Computed properties of Hf2TiC2 (R-3m)

This crystal was built from Hf2ZrC2 (R-3m) by replacing Zr by Ti.

How was it computed?
Structure relaxed by PBEsol in our DFT code. Relaxed separately: the hybrid HSE06 (our DFT code).

Computing times, on virtual CPUs of a shared AMD EPYC server
Method | k-points | One run
PBEsol (our DFT code) | 12×12×12 | 38 s on 1 CPU
r2SCAN (our DFT code) | 12×12×12 | 58 s on 1 CPU
r2SCAN-L (VASP) | 12×12×12 | not given
HSEsol (our DFT code) | 10×10×10 | 26 s on 8 CPUs
HSE06 (our DFT code) | 10×10×10 | 30 s on 8 CPUs
PBEsol+DMFT (w2dynamics) | 14×14×14 | not given
One run is the wall time to compute the 5-atom cell from scratch, at fixed geometry with those k-points, plus any analysis of its bands, orbitals and charges, which differs between methods. DMFT's k-points and times are for primitive cells, which can have fewer atoms, and one run covers its bands and all the iterations of its loop.

The formation energy's elemental references include diamond-cubic C. The plasma energy is the unscreened one, from the bands' slopes on the Fermi surface, which was sampled on a fine grid of its own, and not on the k-mesh. It is not the plasmon's energy, which is shifted by transitions between bands. Among metals that have been measured, Drude fits to optical data mostly come within 10% of such values for simple and noble metals. They are up to about 40% lower for transition metals and their compounds, and lower still for strongly correlated ones. The mean over directions is a root mean square. Spin-orbit coupling can matter with Hf: in tests on metals with 5d elements, it lowered the plasma energy by 5% typically and 17% at most. The resistivity is only the part that phonons cause in a perfect, ordered crystal, by the Boltzmann equation with harmonic phonons and no thermal expansion. In tests, half of 74 compounds measured 1.1 to 2 times r2SCAN's value, or 1.2 to 2.1 times PBEsol's, in part from their defects. A quarter measured more, carbides often several times as much, and a few about a third less than was computed. Spin-orbit coupling is left out, and can matter with Hf: in tests with Ta, W, Re, Ir and Pt, leaving it out put the resistivity 4 to 36% low. The mean over directions is the inverse of the mean conductivity, and is near a polycrystal's value. HSE06 tends to make a metal's bands too wide and its moments too large, so a GGA is often nearer to measurement.

Where are the atoms?
The crystal is trigonal (R-3m). Its primitive cell in POSCAR format:
Hf2TiC2
1.0
3.1918 0 0
-1.5959 -2.7642 0
0 1.8428 -7.693
C Ti Hf
2 1 2
Direct
0.6128 0.2257 0.8385
0.3872 0.7743 0.1615
0 0 0
0.7726 0.5452 0.3177
0.2274 0.4548 0.6823

What does the calculation predict?
Property | PBEsol | HSE06
Formation energy (eV/atom) | −0.782 | −0.832
Volume per atom (Å³) | 13.57 | 13.87
Resistivity from phonons at 300 K (mean over directions), in μΩ cm | 18.1 | n/a
Drude plasma energy (mean over directions), in eV | 3.37 | n/a

It has no band gap in PBEsol. It has none in HSEsol or HSE06 either. r2SCAN in our DFT code disagrees on the resistivity from phonons at 300 K (mean over directions), giving 23.7 μΩ cm. Dynamical mean-field theory (PBEsol+DMFT in w2dynamics; U = 3.7 eV and J = 0.57 eV on Ti d) describes the paramagnet at 600 K. Such results depend on U and J. The paramagnet is a Fermi liquid. It has a mass enhancement of 1.0 and no large unscreened d moment.

What is known of its stability?
At 0 K, PBEsol finds no imaginary vibration in a supercell of 625 atoms.